Relaxed structures from a DFT study of Co on B's site in BAs (F-43m)

They can include metastable forms, forms that only their symmetry keeps from distorting, and reference structures, such as a clean host or a free molecule. Many lattices were held, and may come from another functional.

A supercell with the defect (32 As, 31 B and 1 Co atoms, charge -1, net moment 3 μB), relaxed in r2SCAN:
64
Lattice="0 9.573 0 -9.573 0 0 0 0 9.573" pbc="T T T"
B -4.786 0 0
Co 0 0 0
B -7.153 2.42 0.014
B -4.786 4.787 0
B 0 4.787 0
B -2.42 7.153 0.014
As -3.585 1.194 1.193
As -5.968 3.605 1.192
As -1.194 3.585 1.193
As -8.379 5.988 1.193
As -3.605 5.968 1.192
As -5.988 8.379 1.193
As -8.295 1.278 1.278
As -1.278 8.295 1.278
B -7.153 0.015 2.42
B -9.558 2.42 2.42
B -4.784 2.391 2.391
B -7.182 4.789 2.391
B -2.391 4.784 2.391
B -4.789 7.182 2.391
B -0.015 7.153 2.42
B -2.42 9.558 2.42
As -5.968 1.193 3.605
As -1.194 1.194 3.585
As -8.38 3.605 3.605
As -3.587 3.587 3.587
As -5.986 5.986 3.587
As -1.193 5.968 3.605
As -8.379 8.379 3.585
As -3.605 8.381 3.605
B -4.786 0 4.786
B 0 0 4.786
B -7.182 2.391 4.788
B -2.391 2.391 4.784
B -4.786 4.787 4.786
B 0 4.787 4.786
B -7.182 7.182 4.784
B -2.391 7.182 4.788
As -8.379 1.194 5.988
As -3.605 1.193 5.968
As -5.986 3.587 5.985
As -1.193 3.605 5.968
As -8.38 5.968 5.968
As -3.587 5.986 5.985
As -5.968 8.38 5.968
As -1.194 8.379 5.988
B -2.42 0.015 7.152
B -4.789 2.391 7.182
B -0.015 2.42 7.152
B -7.182 4.784 7.182
B -2.391 4.789 7.182
B -9.558 7.153 7.152
B -4.784 7.182 7.182
B -7.153 9.558 7.152
As -1.278 1.278 8.295
As -8.295 8.295 8.295
As -5.988 1.194 8.379
As -8.379 3.585 8.379
As -3.605 3.605 8.38
As -5.968 5.968 8.38
As -1.194 5.988 8.379
As -3.585 8.379 8.379
B -2.42 2.42 9.558
B -7.153 7.153 9.558

A supercell with the defect (108 As, 107 B and 1 Co atoms, charge -1, net moment 3 μB), relaxed in r2SCAN:
216
Lattice="0 14.3596 0 -14.3596 0 0 0 0 14.3596" pbc="T T T"
B -9.573 0 0
B -4.786 0 0
B -11.934 2.425 0.016
B -7.18 2.394 0
B -9.557 4.802 0.003
B 0 4.787 0
B -11.965 7.18 0
B -7.179 7.18 0.001
B -2.394 7.18 0
B -4.802 9.558 0.003
B 0 9.574 0
B -2.425 11.935 0.016
B -7.179 11.966 0
As -8.377 1.197 1.197
As -3.586 1.194 1.194
As -10.746 3.614 1.196
As -5.984 3.591 1.197
As -1.194 3.586 1.194
As -13.163 5.983 1.197
As -8.37 5.99 1.197
As -3.592 5.984 1.197
As -10.768 8.375 1.197
As -5.99 8.37 1.197
As -1.197 8.377 1.197
As -3.613 10.746 1.195
As -13.166 10.774 1.194
As -8.376 10.768 1.197
As -10.774 13.165 1.194
As -5.983 13.163 1.197
As -13.077 1.283 1.284
As -1.281 13.079 1.281
B -11.934 0.015 2.426
B -7.179 0 2.394
B -14.344 2.426 2.426
B -9.568 2.397 2.397
B -4.785 2.39 2.39
B -11.962 4.792 2.397
B -7.178 4.788 2.394
B -2.39 4.785 2.39
B -9.571 7.181 2.394
B -4.787 7.179 2.394
B 0 7.18 2.394
B -11.97 9.575 2.39
B -7.18 9.572 2.394
B -2.396 9.569 2.396
B -0.016 11.935 2.425
B -9.574 11.97 2.39
B -4.791 11.963 2.396
B -2.425 14.344 2.425
As -10.746 1.196 3.614
As -5.984 1.196 3.592
As -1.194 1.194 3.586
As -13.164 3.613 3.614
As -8.374 3.592 3.592
As -3.587 3.587 3.587
As -10.768 5.986 3.592
As -5.982 5.982 3.59
As -1.197 5.984 3.592
As -13.163 8.376 3.592
As -8.377 8.377 3.59
As -3.592 8.374 3.592
As -1.195 10.746 3.613
As -10.773 10.772 3.587
As -5.986 10.768 3.592
As -13.166 13.165 3.586
As -8.376 13.163 3.592
As -3.613 13.164 3.613
B -9.557 0.002 4.802
B 0 0 4.786
B -11.962 2.397 4.792
B -7.178 2.394 4.788
B -2.39 2.39 4.785
B -14.357 4.803 4.802
B -9.572 4.787 4.787
B -4.785 4.785 4.785
B -11.965 7.181 4.788
B -7.179 7.18 4.786
B -2.394 7.179 4.787
B -9.574 9.575 4.785
B -4.787 9.573 4.787
B -0.003 9.558 4.802
B -11.97 11.97 4.785
B -7.18 11.966 4.787
B -2.396 11.963 4.791
B -4.802 14.357 4.802
As -13.163 1.197 5.983
As -8.37 1.197 5.991
As -3.592 1.196 5.984
As -10.768 3.592 5.987
As -5.982 3.59 5.982
As -1.197 3.591 5.984
As -13.163 5.99 5.991
As -8.376 5.983 5.984
As -3.59 5.982 5.982
As -10.769 8.377 5.982
As -5.983 8.376 5.983
As -1.197 8.37 5.99
As -13.163 10.768 5.984
As -8.377 10.769 5.982
As -3.592 10.768 5.986
As -10.768 13.163 5.984
As -5.99 13.163 5.99
As -1.197 13.163 5.983
B -11.965 0 7.18
B -7.179 -0.001 7.179
B -2.394 0 7.179
B -9.572 2.394 7.181
B -4.788 2.394 7.178
B 0 2.394 7.18
B -11.965 4.788 7.181
B -7.18 4.787 7.18
B -2.394 4.788 7.178
B -9.573 7.18 7.18
B -4.786 7.18 7.179
B -0.001 7.18 7.179
B -11.965 9.572 7.178
B -7.179 9.573 7.179
B -2.394 9.572 7.18
B -9.571 11.966 7.178
B -4.787 11.966 7.18
B 0 11.966 7.179
As -10.768 1.196 8.376
As -5.991 1.197 8.37
As -1.197 1.197 8.377
As -13.164 3.591 8.376
As -8.378 3.59 8.378
As -3.592 3.592 8.374
As -10.769 5.982 8.378
As -5.984 5.983 8.376
As -1.197 5.99 8.37
As -13.163 8.369 8.37
As -8.376 8.376 8.376
As -3.59 8.377 8.377
As -10.768 10.767 8.374
As -5.982 10.769 8.377
As -1.197 10.768 8.376
As -13.163 13.162 8.377
As -8.37 13.163 8.37
As -3.592 13.163 8.376
B -4.802 0.002 9.557
B 0 0 9.573
B -11.97 2.39 9.575
B -7.181 2.394 9.572
B -2.397 2.397 9.568
B -9.575 4.785 9.575
B -4.787 4.787 9.572
B -0.003 4.802 9.557
B -11.965 7.178 9.572
B -7.18 7.18 9.573
B -2.394 7.181 9.571
B -14.357 9.558 9.557
B -9.572 9.572 9.572
B -4.785 9.575 9.574
B -11.962 11.963 9.568
B -7.178 11.966 9.571
B -2.39 11.97 9.574
B -9.557 14.356 9.557
As -3.614 1.196 10.746
As -1.196 3.614 10.746
As -13.164 10.745 10.746
As -10.746 13.164 10.746
As -13.166 1.193 10.775
As -8.376 1.196 10.768
As -10.773 3.586 10.773
As -5.987 3.592 10.768
As -13.164 5.983 10.768
As -8.378 5.982 10.769
As -3.592 5.986 10.768
As -10.768 8.373 10.768
As -5.982 8.377 10.769
As -1.197 8.375 10.768
As -8.374 10.767 10.768
As -3.587 10.772 10.773
As -5.984 13.163 10.768
As -1.194 13.165 10.774
B -2.426 0.015 11.934
B -0.016 2.425 11.934
B -14.344 11.934 11.934
B -11.934 14.344 11.934
B -7.18 0 11.965
B -9.575 2.39 11.97
B -4.792 2.397 11.962
B -11.97 4.785 11.97
B -7.181 4.788 11.965
B -2.397 4.792 11.962
B -9.572 7.178 11.965
B -4.788 7.181 11.965
B 0 7.18 11.965
B -11.962 9.567 11.962
B -7.178 9.572 11.965
B -2.39 9.575 11.97
B -9.568 11.963 11.962
B -4.785 11.97 11.97
As -1.284 1.283 13.077
As -13.077 13.076 13.077
As -10.775 1.193 13.166
As -5.983 1.197 13.163
As -13.166 3.585 13.166
As -8.376 3.591 13.164
As -3.614 3.613 13.164
As -10.768 5.983 13.164
As -5.991 5.99 13.163
As -1.197 5.983 13.163
As -13.163 8.376 13.163
As -8.37 8.369 13.163
As -3.592 8.376 13.163
As -10.746 10.745 13.164
As -5.984 10.768 13.163
As -1.194 10.774 13.166
As -8.377 13.162 13.163
As -3.586 13.165 13.166
B -2.426 2.426 14.344
B -11.934 11.934 14.344
Co -14.357 0.002 14.357
B -4.802 4.803 14.357
B -9.557 9.558 14.357

A supercell with the defect (32 As, 31 B and 1 Co atoms, charge -1, net moment 3 μB), relaxed in HSE06 with r2SCAN's correction to the forces for the k-mesh:
64
Lattice="0 9.5368 0 -9.5368 0 0 0 0 9.5368" pbc="T T T"
B -7.12 2.416 0.012
B -2.415 7.121 0.013
Co -0.002 9.534 0.003
As -3.573 1.189 1.19
As -5.944 3.592 1.188
As -1.19 3.571 1.19
As -3.596 5.941 1.189
As -8.348 5.964 1.19
As -5.966 8.346 1.19
As -8.25 1.286 1.287
As -1.294 8.243 1.294
B -7.121 0.016 2.413
B -9.521 2.416 2.413
B -4.765 2.383 2.381
B -7.154 4.772 2.381
B -2.381 4.767 2.381
B -0.013 7.121 2.416
B -4.77 7.156 2.381
B -2.416 9.524 2.416
As -5.944 1.186 3.594
As -1.19 1.189 3.573
As -8.35 3.593 3.594
As -3.575 3.573 3.575
As -1.189 5.941 3.596
As -5.964 5.962 3.575
As -8.348 8.347 3.573
As -3.596 8.348 3.596
B -9.536 0.001 4.767
B -4.768 0.003 4.768
B -7.153 2.383 4.769
B -2.381 2.383 4.765
B -9.534 4.769 4.768
B -4.767 4.77 4.767
B -7.154 7.156 4.765
B -2.381 7.156 4.77
As -3.594 1.187 5.944
As -1.188 3.592 5.944
As -8.35 5.943 5.944
As -5.944 8.348 5.944
As -8.348 1.189 5.965
As -5.964 3.573 5.963
As -3.575 5.962 5.964
As -1.19 8.346 5.966
B -2.413 0.016 7.121
B -0.012 2.416 7.12
B -9.521 7.123 7.121
B -7.12 9.525 7.12
B -4.769 2.384 7.153
B -7.153 4.768 7.153
B -2.381 4.772 7.154
B -4.765 7.156 7.154
As -5.965 1.189 8.348
As -1.287 1.286 8.251
As -8.348 3.572 8.348
As -1.19 5.964 8.348
As -8.251 8.249 8.251
As -3.573 8.347 8.348
As -3.594 3.593 8.35
As -5.944 5.943 8.35
B -4.767 0.001 9.536
B -2.413 2.416 9.521
B -9.536 4.77 9.536
B -4.768 4.769 9.534
B -7.121 7.123 9.521

A supercell with the defect (32 As, 31 B and 1 Co atoms, charge -1, net moment 3 μB), relaxed in PBEsol with r2SCAN's correction to the forces for the k-mesh:
64
Lattice="0 9.5552 0 -9.5552 0 0 0 0 9.5552" pbc="T T T"
B -4.777 0.001 -0.001
Co 0 0 0
B -7.141 2.414 0.011
B -4.776 4.779 0
B 0.001 4.778 -0.001
B -2.412 7.143 0.01
As -3.579 1.191 1.192
As -5.959 3.596 1.192
As -1.192 3.577 1.192
As -8.365 5.976 1.192
As -3.597 5.958 1.192
As -5.978 8.363 1.192
As -8.288 1.267 1.269
As -1.268 8.288 1.268
B -7.141 0.013 2.413
B -9.542 2.415 2.413
B -4.775 2.387 2.385
B -7.168 4.78 2.385
B -2.385 4.777 2.385
B -0.01 7.143 2.412
B -4.778 7.171 2.385
B -2.412 9.545 2.412
As -5.959 1.191 3.599
As -1.192 1.191 3.579
As -8.365 3.596 3.599
As -3.581 3.58 3.581
As -5.975 5.974 3.581
As -1.192 5.958 3.597
As -8.365 8.363 3.579
As -3.597 8.364 3.597
B -4.776 0 4.776
B 0.001 0.001 4.777
B -7.168 2.387 4.779
B -2.385 2.387 4.775
B -4.777 4.779 4.777
B 0 4.779 4.776
B -7.168 7.17 4.775
B -2.385 7.171 4.778
As -8.365 1.19 5.979
As -3.599 1.191 5.959
As -5.976 3.58 5.975
As -1.192 3.596 5.959
As -8.364 5.956 5.959
As -3.581 5.974 5.975
As -5.959 8.363 5.959
As -1.192 8.363 5.979
B -2.413 0.013 7.141
B -0.012 2.414 7.141
B -9.542 7.142 7.141
B -7.141 9.544 7.141
B -4.779 2.387 7.168
B -7.168 4.776 7.168
B -2.385 4.78 7.168
B -4.775 7.17 7.168
As -1.268 1.267 8.289
As -8.289 8.287 8.289
As -5.979 1.19 8.365
As -8.365 3.576 8.365
As -3.599 3.596 8.364
As -5.959 5.956 8.364
As -1.192 5.976 8.365
As -3.579 8.363 8.365
B -2.413 2.415 9.542
B -7.141 7.142 9.542
